Relaxed structures: Na2InGaSe4

Hydrostatic pressure was applied to Na2InGaSe4. The atoms and the lattice relaxed at each pressure.

Na2InGaSe4 (I-4), relaxed in WC (GPAW):
{"group": "I-4", "cell": {"a": 6.747, "c": 9.88}, "sites": [["Ga", "2b", 0, 0, 0.5], ["In", "2d", 0, 0.5, 0.75], ["Na", "2a", 0, 0, 0], ["Na", "2c", 0, 0.5, 0.25], ["Se", "8g", 0.2033, 0.7626, 0.6197]]}

Na2InGaSe4 (I-4), relaxed in SCAN (GPAW):
{"group": "I-4", "cell": {"a": 6.697, "c": 10.044}, "sites": [["Ga", "2b", 0, 0, 0.5], ["In", "2d", 0, 0.5, 0.75], ["Na", "2a", 0, 0, 0], ["Na", "2c", 0, 0.5, 0.25], ["Se", "8g", 0.2033, 0.7632, 0.6196]]}

Na2InGaSe4 (I-4), relaxed in r2SCAN-L (VASP):
{"group": "I-4", "cell": {"a": 6.647, "c": 10.352}, "sites": [["Ga", "2b", 0, 0, 0.5], ["In", "2d", 0, 0.5, 0.75], ["Na", "2a", 0, 0, 0], ["Na", "2c", 0, 0.5, 0.25], ["Se", "8g", 0.2057, 0.764, 0.6192]]}

Na2InGaSe4 (I-4), relaxed in PBE0-1/3 (our DFT code):
{"group": "I-4", "cell": {"a": 6.638, "c": 10.332}, "sites": [["Ga", "2b", 0, 0, 0.5], ["In", "2d", 0, 0.5, 0.75], ["Na", "2a", 0, 0, 0], ["Na", "2c", 0, 0.5, 0.25], ["Se", "8g", 0.2015, 0.7632, 0.6196]]}

Na2InGaSe4 (I-4), relaxed in LDA (SIESTA):
{"group": "I-4", "cell": {"a": 6.635, "c": 9.931}, "sites": [["Ga", "2b", 0, 0, 0.5], ["In", "2d", 0, 0.5, 0.75], ["Na", "2a", 0, 0, 0], ["Na", "2c", 0, 0.5, 0.25], ["Se", "8g", 0.21, 0.7632, 0.6191]]}

Na2InGaSe4 (I-4), at 0.5 GPa, relaxed in HSE06 (our DFT code):
{"group": "I-4", "cell": {"a": 6.647, "c": 10.239}, "sites": [["Ga", "2b", 0, 0, 0.5], ["In", "2d", 0, 0.5, 0.75], ["Na", "2a", 0, 0, 0], ["Na", "2c", 0, 0.5, 0.25], ["Se", "8g", 0.2034, 0.7633, 0.6194]]}

Na2InGaSe4 (I-4), at 0.5 GPa, relaxed in PBEsol (our DFT code):
{"group": "I-4", "cell": {"a": 6.734, "c": 9.648}, "sites": [["Ga", "2b", 0, 0, 0.5], ["In", "2d", 0, 0.5, 0.75], ["Na", "2a", 0, 0, 0], ["Na", "2c", 0, 0.5, 0.25], ["Se", "8g", 0.2047, 0.7636, 0.6192]]}

Na2InGaSe4 (I-4), at 0.5 GPa, relaxed in r2SCAN (our DFT code):
{"group": "I-4", "cell": {"a": 6.708, "c": 9.895}, "sites": [["Ga", "2b", 0, 0, 0.5], ["In", "2d", 0, 0.5, 0.75], ["Na", "2a", 0, 0, 0], ["Na", "2c", 0, 0.5, 0.25], ["Se", "8g", 0.2042, 0.7642, 0.6195]]}

Na2InGaSe4 (I-4), at 0.5 GPa, relaxed in WC (GPAW) (doubtful: it relaxed to a cell whose proportions differ from the given one's by over 8%):
{"group": "I-4", "cell": {"a": 6.772, "c": 9.568}, "sites": [["Ga", "2b", 0, 0, 0.5], ["In", "2d", 0, 0.5, 0.75], ["Na", "2a", 0, 0, 0], ["Na", "2c", 0, 0.5, 0.25], ["Se", "8g", 0.2046, 0.7627, 0.6198]]}

Na2InGaSe4 (I-4), at 0.5 GPa, relaxed in r2SCAN-L (VASP):
{"group": "I-4", "cell": {"a": 6.647, "c": 10.192}, "sites": [["Ga", "2b", 0, 0, 0.5], ["In", "2d", 0, 0.5, 0.75], ["Na", "2a", 0, 0, 0], ["Na", "2c", 0, 0.5, 0.25], ["Se", "8g", 0.2069, 0.7641, 0.6192]]}

Na2InGaSe4 (I-4), at 0.5 GPa, relaxed in PBE0-1/3 (our DFT code):
{"group": "I-4", "cell": {"a": 6.642, "c": 10.133}, "sites": [["Ga", "2b", 0, 0, 0.5], ["In", "2d", 0, 0.5, 0.75], ["Na", "2a", 0, 0, 0], ["Na", "2c", 0, 0.5, 0.25], ["Se", "8g", 0.2029, 0.7633, 0.6196]]}

Na2InGaSe4 (I-4), at 1 GPa, relaxed in HSE06 (our DFT code):
{"group": "I-4", "cell": {"a": 6.658, "c": 10.017}, "sites": [["Ga", "2b", 0, 0, 0.5], ["In", "2d", 0, 0.5, 0.75], ["Na", "2a", 0, 0, 0], ["Na", "2c", 0, 0.5, 0.25], ["Se", "8g", 0.2046, 0.7634, 0.6194]]}

Na2InGaSe4 (I-4), at 1 GPa, relaxed in PBEsol (our DFT code) (doubtful: it relaxed to a cell whose proportions differ from the given one's by over 8%):
{"group": "I-4", "cell": {"a": 6.76, "c": 9.344}, "sites": [["Ga", "2b", 0, 0, 0.5], ["In", "2d", 0, 0.5, 0.75], ["Na", "2a", 0, 0, 0], ["Na", "2c", 0, 0.5, 0.25], ["Se", "8g", 0.2059, 0.7638, 0.6193]]}

Na2InGaSe4 (I-4), at 1 GPa, relaxed in r2SCAN (our DFT code):
{"group": "I-4", "cell": {"a": 6.726, "c": 9.643}, "sites": [["Ga", "2b", 0, 0, 0.5], ["In", "2d", 0, 0.5, 0.75], ["Na", "2a", 0, 0, 0], ["Na", "2c", 0, 0.5, 0.25], ["Se", "8g", 0.2053, 0.7643, 0.6196]]}

Na2InGaSe4 (I-4), at 1 GPa, relaxed in WC (GPAW) (doubtful: it relaxed to a cell whose proportions differ from the given one's by over 8%):
{"group": "I-4", "cell": {"a": 6.798, "c": 9.264}, "sites": [["Ga", "2b", 0, 0, 0.5], ["In", "2d", 0, 0.5, 0.75], ["Na", "2a", 0, 0, 0], ["Na", "2c", 0, 0.5, 0.25], ["Se", "8g", 0.2058, 0.7628, 0.6199]]}

Na2InGaSe4 (I-4), at 1 GPa, relaxed in r2SCAN-L (VASP):
{"group": "I-4", "cell": {"a": 6.653, "c": 9.986}, "sites": [["Ga", "2b", 0, 0, 0.5], ["In", "2d", 0, 0.5, 0.75], ["Na", "2a", 0, 0, 0], ["Na", "2c", 0, 0.5, 0.25], ["Se", "8g", 0.2081, 0.7641, 0.6192]]}

Na2InGaSe4 (I-4), at 1 GPa, relaxed in PBE0-1/3 (our DFT code):
{"group": "I-4", "cell": {"a": 6.654, "c": 9.908}, "sites": [["Ga", "2b", 0, 0, 0.5], ["In", "2d", 0, 0.5, 0.75], ["Na", "2a", 0, 0, 0], ["Na", "2c", 0, 0.5, 0.25], ["Se", "8g", 0.2041, 0.7634, 0.6196]]}

Na2InGaSe4 (I-4), at 1.5 GPa, relaxed in HSE06 (our DFT code):
{"group": "I-4", "cell": {"a": 6.681, "c": 9.75}, "sites": [["Ga", "2b", 0, 0, 0.5], ["In", "2d", 0, 0.5, 0.75], ["Na", "2a", 0, 0, 0], ["Na", "2c", 0, 0.5, 0.25], ["Se", "8g", 0.2057, 0.7635, 0.6195]]}

Na2InGaSe4 (I-4), at 1.5 GPa, relaxed in PBEsol (our DFT code) (doubtful: it relaxed to a cell whose proportions differ from the given one's by over 8%):
{"group": "I-4", "cell": {"a": 6.783, "c": 9.07}, "sites": [["Ga", "2b", 0, 0, 0.5], ["In", "2d", 0, 0.5, 0.75], ["Na", "2a", 0, 0, 0], ["Na", "2c", 0, 0.5, 0.25], ["Se", "8g", 0.2069, 0.7639, 0.6194]]}

Na2InGaSe4 (I-4), at 1.5 GPa, relaxed in r2SCAN (our DFT code):
{"group": "I-4", "cell": {"a": 6.744, "c": 9.396}, "sites": [["Ga", "2b", 0, 0, 0.5], ["In", "2d", 0, 0.5, 0.75], ["Na", "2a", 0, 0, 0], ["Na", "2c", 0, 0.5, 0.25], ["Se", "8g", 0.2063, 0.7644, 0.6197]]}

Na2InGaSe4 (I-4), at 1.5 GPa, relaxed in WC (GPAW) (doubtful: it relaxed to a cell whose proportions differ from the given one's by over 8%):
{"group": "I-4", "cell": {"a": 6.818, "c": 9.001}, "sites": [["Ga", "2b", 0, 0, 0.5], ["In", "2d", 0, 0.5, 0.75], ["Na", "2a", 0, 0, 0], ["Na", "2c", 0, 0.5, 0.25], ["Se", "8g", 0.2069, 0.7629, 0.62]]}

Na2InGaSe4 (I-4), at 1.5 GPa, relaxed in SCAN (GPAW):
{"group": "I-4", "cell": {"a": 6.749, "c": 9.302}, "sites": [["Ga", "2b", 0, 0, 0.5], ["In", "2d", 0, 0.5, 0.75], ["Na", "2a", 0, 0, 0], ["Na", "2c", 0, 0.5, 0.25], ["Se", "8g", 0.2068, 0.7635, 0.6199]]}

Na2InGaSe4 (I-4), at 1.5 GPa, relaxed in r2SCAN-L (VASP):
{"group": "I-4", "cell": {"a": 6.738, "c": 9.342}, "sites": [["Ga", "2b", 0, 0, 0.5], ["In", "2d", 0, 0.5, 0.75], ["Na", "2a", 0, 0, 0], ["Na", "2c", 0, 0.5, 0.25], ["Se", "8g", 0.2094, 0.7644, 0.6195]]}

Na2InGaSe4 (I-4), at 1.5 GPa, relaxed in PBE0-1/3 (our DFT code):
{"group": "I-4", "cell": {"a": 6.674, "c": 9.661}, "sites": [["Ga", "2b", 0, 0, 0.5], ["In", "2d", 0, 0.5, 0.75], ["Na", "2a", 0, 0, 0], ["Na", "2c", 0, 0.5, 0.25], ["Se", "8g", 0.2051, 0.7635, 0.6196]]}

Na2InGaSe4 (I-4), at 1.5 GPa, relaxed in LDA (SIESTA) (doubtful: it relaxed to a cell whose proportions differ from the given one's by over 8%):
{"group": "I-4", "cell": {"a": 6.742, "c": 8.953}, "sites": [["Ga", "2b", 0, 0, 0.5], ["In", "2d", 0, 0.5, 0.75], ["Na", "2a", 0, 0, 0], ["Na", "2c", 0, 0.5, 0.25], ["Se", "8g", 0.2126, 0.7635, 0.6192]]}
